Crystal record: NiVGe (I4/mmm)

NiVGe was modelled from TiVGe (I4/mmm) by replacing Ti by Ni.

How was it computed?
We optimised the atoms and lattice with plane-wave r2SCAN in VASP, keeping the symmetry. We then ran RPA@r2SCAN (VASP) on the result. For comparison we relaxed it with PBEsol (GPAW).

Computing times, on virtual CPUs of a shared Intel Xeon server
Method | k-points | One run
r2SCAN (VASP) | 11×11×11 | not given
r2SCAN (GPAW) | 11×11×11 | 6.3 min on 8 CPUs
PBEsol (GPAW) | 11×11×11 | 2 min on 8 CPUs
OFR2 (VASP) | 11×11×11 | not given
SCAN (VASP) | 11×11×11 | not given
RPA@r2SCAN (VASP) | n/a | not given
PBEsol+DMFT (w2dynamics) | 12×12×12 | not given
One run is the wall time to compute the 6-atom cell from scratch, at fixed geometry with those k-points, plus any analysis of its bands, orbitals and charges, which differs between methods. The RPA's time for a cell covers about twenty starts of its program, on the primitive cell and several k-meshes, which count as one run. DMFT's k-points and times are for primitive cells, which can have fewer atoms, and one run covers its bands and all the iterations of its loop.

A machine-learned potential finds that this structure, once disturbed, distorts and gains at least 43 meV per atom. The properties listed below are for a state with no moment on Ni. The RPA's numerical error is about 5 meV per atom in a crystal with a clear gap and 15 in one without, or at times three times that, so it doesn't resolve smaller differences. Its formation energies count from magnetic elements whose own energies can be 0.1 to 0.2 eV per atom off. The density of states is a broadened average over interpolated bands, and can be 20% or more from the value at the Fermi level itself.

What does the calculation predict?
Property | Method and value
Formation energy (eV/atom) | r2SCAN gives −0.208, PBEsol gives −0.256, RPA@r2SCAN gives −0.195
Volume per atom (Å³) | r2SCAN gives 13.19, PBEsol gives 13.04
Density of states at E_F (states/eV per atom) | r2SCAN gives 0.95, PBEsol gives 0.98

It has no band gap in r2SCAN, and the states at the Fermi level are mainly V d and Ni d. Dynamical mean-field theory (PBEsol+DMFT in w2dynamics; U = 8.5 eV and J = 0.93 eV on Ni d; U = 4.9 eV and J = 0.64 eV on V d) describes the paramagnet at 600 K. Such results depend on U and J. The paramagnet is a Fermi liquid. It has a mass enhancement of 1.4 and no large unscreened d moment.

What is known of its stability?
At 0 K, the machine-learned potential SevenNet-l3i5 finds it unstable against strain.

Where are the atoms?
The crystal is tetragonal (I4/mmm). Its primitive cell in JSON:
{"lattice_angstrom": [[-3.5345, 0.0, 0.0], [0.0, 0.0, -3.5345], [1.7672, -6.334, 1.7672]], "species": ["Ni", "Ni", "V", "V", "Ge", "Ge"], "fractional": [[0.8456, 0.8456, 0.6911], [0.1544, 0.1544, 0.3089], [0.0, 0.5, 0.0], [0.5, 0.0, 0.0], [0.6562, 0.6562, 0.3124], [0.3438, 0.3438, 0.6876]]}